Relaxed structures: GeSe

A uniaxial stress strained a sheet of GeSe in its plane, at right angles to a shortest lattice vector. Positive strain is tensile. The atoms and the rest of the lattice relaxed, so that the only stress is the imposed one.

A sheet of GeSe, -2% uniaxial strain in its plane, at right angles to a shortest lattice vector, relaxed in PBEsol (GPAW):
4
Lattice="0 3.9739 0 -3.9698 0 0 0 0 15.7109" pbc="T T F"
Se -1.829 0.993 6.52
Ge -3.633 2.98 6.693
Ge -1.648 0.993 9.018
Se -3.814 2.98 9.19

A sheet of GeSe, -1% uniaxial strain in its plane, at right angles to a shortest lattice vector, relaxed in PBEsol (GPAW):
4
Lattice="0 3.9575 0 -4.0103 0 0 0 0 15.7109" pbc="T T F"
Se -1.86 0.989 6.525
Ge -3.658 2.968 6.689
Ge -1.653 0.989 9.022
Se -3.865 2.968 9.186

A sheet of GeSe, +1% uniaxial strain in its plane, at right angles to a shortest lattice vector, relaxed in PBEsol (GPAW):
4
Lattice="0 3.9268 0 -4.0913 0 0 0 0 15.7109" pbc="T T F"
Se -1.919 0.982 6.536
Ge -3.71 2.945 6.681
Ge -1.664 0.982 9.03
Se -3.965 2.945 9.175

A sheet of GeSe, +2% uniaxial strain in its plane, at right angles to a shortest lattice vector, relaxed in PBEsol (GPAW):
4
Lattice="0 3.9112 0 -4.1319 0 0 0 0 15.7109" pbc="T T F"
Se -1.949 0.978 6.542
Ge -3.736 2.933 6.677
Ge -1.67 0.978 9.034
Se -4.015 2.933 9.169

A sheet of GeSe, +2% uniaxial strain in its plane, at right angles to a shortest lattice vector, other dimensions held, relaxed in PBEsol (GPAW):
4
Lattice="0 3.9419 0 -4.1319 0 0 0 0 15.7109" pbc="T T F"
Se -1.952 0.985 6.545
Ge -3.733 2.956 6.676
Ge -1.668 0.985 9.035
Se -4.018 2.956 9.166
